Relaxed structures: CrNbSe4

In a sheet of CrNbSe4, every Se atom was replaced by S or Te. Each began in the structure of CrNbSe4, and the atoms and the in-plane lattice relaxed within its symmetry.

A sheet of CrNbSe4, spin-polarized, relaxed in PBE (GPAW):
6
Lattice="3.4933 0 0 0 5.947 0 0 0 16.26" pbc="T T F"
Se 1.747 4.895 6.508
Se 0 2.051 6.565
Nb 0 0 8.13
Cr 1.747 2.974 8.13
Se 0 3.896 9.695
Se 1.747 1.052 9.752

A sheet of CrNbS4, spin-polarized, not the ground state, unstable to distortion according to a learned potential, relaxed in PBE (GPAW):
6
Lattice="3.3988 0 0 0 5.7492 0 0 0 16.0851" pbc="T T F"
S 0 1.981 6.616
S 1.699 4.743 6.555
Nb 0 0 8.043
Cr 1.699 2.875 8.043
S 1.699 1.006 9.531
S 0 3.768 9.469

A sheet of CrNbTe4, spin-polarized, unstable to distortion according to a learned potential, relaxed in PBE (GPAW):
6
Lattice="3.6908 0 0 0 6.3295 0 0 0 16.5592" pbc="T T F"
Te 0 2.185 6.543
Te 1.845 5.205 6.488
Nb 0 0 8.28
Cr 1.845 3.165 8.28
Te 0 4.145 10.016
Te 1.845 1.125 10.072

A sheet of CrNbS4, held on the lattice of CrNbSe4, spin-polarized, relaxed in PBE (GPAW):
6
Lattice="3.4933 0 0 0 5.9471 0 0 0 16.26" pbc="T T F"
S 1.747 4.919 6.691
S 0 2.03 6.754
Nb 0 0 8.13
Cr 1.747 2.974 8.13
S 0 3.918 9.506
S 1.747 1.028 9.569
